Crystal record: GaAl2As3 (Cc)

This crystal was modelled from GaAl2Sb3 (Imm2; itself made from AlSb by substitution) by rearranging the Al and Ga atoms into a pattern of space group Cc, then replacing Sb by As.

How was it computed?
PBEsol: plane-wave DFT (VASP), gave the structure
HSE06@PBE: hybrid DFT (GPAW), at the PBEsol geometry
PET-OMAD-S: machine-learned potential, relaxed for itself

Computing times, on virtual CPUs of a shared server
Method | k-points | One run
PBEsol (VASP) | 4×4×4 | not given
r2SCAN (GPAW) | 4×4×4 | 8.8 min on 4 CPUs
HSE06@PBE (GPAW) | 2×2×2 | 93 s on 2 CPUs
PET-OMAD-S | n/a | under 1 s on 1 CPU
One run is the wall time to compute the 12-atom cell from scratch, at fixed geometry with those k-points, plus any analysis of its bands, orbitals and charges, which differs between methods.

What does the calculation predict?
Property | Method and value
Band gap (eV) | PBEsol gives 1.34, HSE06@PBE gives 2.08
Formation energy (eV/atom) | PBEsol gives −0.391, PET-OMAD-S gives −0.387
Volume per atom (Å³) | PBEsol gives 22.85, PET-OMAD-S gives 22.86
Bulk modulus (GPa) | PBEsol gives 71, PET-OMAD-S gives 66

In PBEsol the valence edge is mainly As p; the conduction edge is mainly As s, Al p and Ga p.

What has been measured?
The measured band gap is 2.101 eV at 2 K (Purón et al., 1999; on samples of about this composition whose sites are disordered), while HSE06@PBE gives 2.08 eV.

What is known of its stability?
At 0 K, PBEsol finds no imaginary vibration at the zone centre.

Where are the atoms?
The crystal is monoclinic (Cc). Its primitive cell in extended XYZ format, in Å:
12
Lattice="-4.0135 -0.0022 -5.6754 -4.0134 -0.0022 5.6753 -2.0101 6.0184 -2.8377" pbc="T T T"
Al -6.02 1.999 -2.835
Al -2.007 2.004 -2.835
Al -4.018 4.007 -5.677
Al -6.026 6.014 -2.839
Ga -4.015 4.012 0.001
Ga -2.01 6.012 -2.836
As -8.027 1.995 -1.417
As -4.013 2.006 -1.417
As -6.021 4.009 1.418
As -6.024 4.006 -4.256
As -8.032 6.013 -1.419
As -4.016 6.013 -1.419